Relaxed structures: Fe4Ni3

Films of Fe4Ni3 with (11-20) faces were cut to different thicknesses. Each has the bulk's composition, and bare surfaces. Indices refer to the conventional cell of the ordered crystal (R3m). On the cubic axes of the simpler crystal in which Fe and Ni aren't told apart, (11-20) is of the type {110}. The in-plane lattice was held at the bulk's, and all atoms relaxed.

Fe4Ni3 (R3m), spin-polarized, relaxed in PBEsol:
{"group": "R3m", "cell": {"a": 2.473, "c": 43.055}, "sites": [["Fe", "3a", 0, 0, 0.1448], ["Fe", "3a", 0, 0, 0.285], ["Fe", "3a", 0, 0, 0.4287], ["Fe", "3a", 0, 0, 0.7127], ["Ni", "3a", 0, 0, 0.5718], ["Ni", "3a", 0, 0, 0.8578], ["Ni", "3a", 0, 0, 0.9991]]}

The (11-20) surface of Fe4Ni3 (R3m), 3.7 Å film, spin-polarized, relaxed in r2SCAN:
21
Lattice="14.5031 -0.024 0 -0.432 4.3499 0 0 0 15.4687" pbc="T T F"
Fe 1.915 1.246 6.503
Fe 6.034 2.557 6.544
Fe 3.736 3.696 6.509
Ni 10.334 0.301 6.613
Ni 8.183 1.44 6.615
Ni 14.23 2.371 6.609
Fe 12.068 3.534 6.566
Ni 14.478 0.21 7.734
Fe 6.227 0.383 7.734
Fe 12.267 1.353 7.734
Fe 3.967 1.534 7.734
Ni 10.126 2.511 7.734
Fe 1.698 3.347 7.734
Ni 7.955 3.584 7.734
Ni 10.334 0.301 8.855
Ni 8.183 1.44 8.854
Ni 14.23 2.371 8.859
Fe 6.034 2.557 8.925
Fe 12.068 3.534 8.903
Fe 1.915 1.246 8.965
Fe 3.736 3.696 8.96

The (11-20) surface of Fe4Ni3 (R3m), 3.7 Å film, spin-polarized, relaxed in PBEsol:
21
Lattice="14.4209 -0.0025 0 -0.4233 4.262 0 0 0 15.4687" pbc="T T F"
Fe 1.916 1.216 6.521
Fe 3.714 3.613 6.528
Ni 10.287 0.322 6.606
Ni 8.124 1.423 6.606
Ni 14.164 2.325 6.6
Fe 5.978 2.546 6.574
Fe 12.011 3.467 6.575
Ni -0.016 0.21 7.734
Fe 6.186 0.419 7.734
Fe 12.217 1.334 7.734
Fe 3.942 1.513 7.734
Ni 10.079 2.476 7.734
Fe 1.697 3.28 7.734
Ni 7.905 3.537 7.734
Ni 10.287 0.322 8.863
Fe 1.916 1.216 8.948
Ni 8.124 1.423 8.863
Ni 14.164 2.325 8.868
Fe 5.978 2.546 8.895
Fe 12.011 3.467 8.893
Fe 3.714 3.613 8.94

The (11-20) surface of Fe4Ni3 (R3m), 4.9 Å film, spin-polarized, relaxed in r2SCAN:
28
Lattice="14.5031 -0.024 0 -0.432 4.3499 0 0 0 16.7031" pbc="T T F"
Fe 1.919 1.319 6.424
Fe 6.006 2.406 6.438
Fe 3.744 4.009 6.389
Fe 12.089 3.497 6.512
Ni 10.34 0.192 6.725
Ni 8.143 1.272 6.684
Ni -0.242 2.456 6.711
Ni -0.004 0.292 7.596
Fe 3.96 1.839 7.619
Ni 10.122 2.378 7.614
Ni 7.914 3.428 7.638
Fe 6.18 0.213 7.654
Fe 12.297 1.324 7.721
Fe 1.742 3.503 7.671
Fe 1.958 1.328 9.032
Fe 5.964 2.388 9.049
Fe 12.081 3.499 8.982
Ni 10.338 0.203 9.089
Ni 8.13 1.253 9.065
Ni -0.22 2.467 9.108
Fe 3.744 4.014 9.084
Ni -0.026 0.281 9.992
Ni 10.124 2.367 9.978
Ni 7.927 3.447 10.019
Fe 12.305 1.322 10.191
Fe 6.222 0.232 10.265
Fe 3.96 1.834 10.314
Fe 1.703 3.494 10.279

The (11-20) surface of Fe4Ni3 (R3m), 4.9 Å film, spin-polarized, relaxed in PBEsol:
28
Lattice="14.4209 -0.0025 0 -0.4233 4.262 0 0 0 16.7031" pbc="T T F"
Fe 1.938 1.205 6.49
Fe 5.959 2.462 6.504
Fe 3.729 3.91 6.462
Fe 12.019 3.423 6.569
Ni 10.283 0.249 6.674
Ni 8.095 1.346 6.657
Ni 14.182 2.318 6.674
Ni -0.004 0.196 7.65
Fe 3.942 1.787 7.646
Fe 6.152 0.332 7.669
Fe 12.226 1.287 7.715
Ni 10.072 2.393 7.668
Fe 1.734 3.321 7.682
Ni 7.869 3.458 7.674
Ni 10.283 0.262 9.035
Fe 1.946 1.19 9.021
Ni 8.08 1.327 9.029
Fe 5.94 2.463 9.034
Fe 12.014 3.418 8.988
Ni -0.215 2.327 9.053
Fe 3.73 3.918 9.057
Ni 14.393 0.187 10.029
Ni 10.071 2.38 10.029
Ni 7.884 3.477 10.046
Fe 12.23 1.292 10.134
Fe 6.17 0.331 10.199
Fe 3.941 1.779 10.241
Fe 1.726 3.336 10.213

The (11-20) surface of Fe4Ni3 (R3m), 6.2 Å film, spin-polarized, relaxed in r2SCAN:
35
Lattice="14.5031 -0.024 0 -0.432 4.3499 0 0 0 17.9375" pbc="T T F"
Fe 1.897 1.217 6.432
Fe 6.066 2.512 6.416
Fe 3.759 4.001 6.395
Fe 12.053 3.451 6.496
Ni 8.182 1.354 6.647
Ni 10.338 0.22 6.651
Ni 14.237 2.352 6.656
Fe 6.218 0.323 7.625
Fe 3.974 1.852 7.582
Fe 1.72 3.402 7.636
Ni 14.458 0.178 7.706
Fe 12.272 1.286 7.657
Ni 10.13 2.426 7.703
Ni 7.933 3.498 7.707
Ni 10.332 0.238 8.969
Fe 1.936 1.256 8.969
Ni 8.137 1.335 8.969
Ni 14.253 2.346 8.969
Fe 5.995 2.492 8.969
Fe 12.062 3.454 8.969
Fe 3.747 4.031 8.969
Ni 14.458 0.178 10.231
Ni 10.13 2.426 10.235
Ni 7.933 3.498 10.231
Fe 6.218 0.323 10.313
Fe 12.272 1.286 10.28
Fe 1.72 3.402 10.301
Fe 3.974 1.852 10.355
Ni 10.338 0.22 11.286
Ni 8.182 1.354 11.291
Ni 14.237 2.352 11.281
Fe 12.053 3.451 11.442
Fe 1.897 1.217 11.505
Fe 6.066 2.512 11.522
Fe 3.759 4.001 11.542

The (11-20) surface of Fe4Ni3 (R3m), 6.2 Å film, spin-polarized, relaxed in PBEsol:
35
Lattice="14.4209 -0.0025 0 -0.4233 4.262 0 0 0 17.9375" pbc="T T F"
Fe 1.906 1.19 6.452
Fe 5.976 2.56 6.531
Fe 12.009 3.442 6.538
Fe 3.728 3.674 6.452
Ni 10.283 0.307 6.639
Ni 8.123 1.433 6.64
Ni 14.159 2.309 6.637
Fe 3.933 1.562 7.63
Ni -0.015 0.189 7.704
Fe 6.177 0.436 7.666
Fe 12.212 1.304 7.684
Ni 10.087 2.459 7.709
Fe 1.719 3.275 7.657
Ni 7.889 3.547 7.712
Ni 10.285 0.313 8.969
Fe 1.925 1.159 8.969
Ni 8.104 1.424 8.969
Ni 14.185 2.305 8.969
Fe 5.972 2.567 8.969
Fe 12.016 3.438 8.969
Fe 3.732 3.701 8.969
Ni -0.015 0.189 10.233
Ni 10.087 2.459 10.229
Ni 7.889 3.547 10.226
Fe 6.177 0.436 10.271
Fe 12.212 1.304 10.254
Fe 3.933 1.562 10.307
Fe 1.719 3.275 10.28
Ni 10.283 0.307 11.298
Ni 8.123 1.433 11.297
Ni 14.159 2.309 11.3
Fe 5.976 2.56 11.406
Fe 12.009 3.442 11.4
Fe 1.906 1.19 11.485
Fe 3.728 3.674 11.486
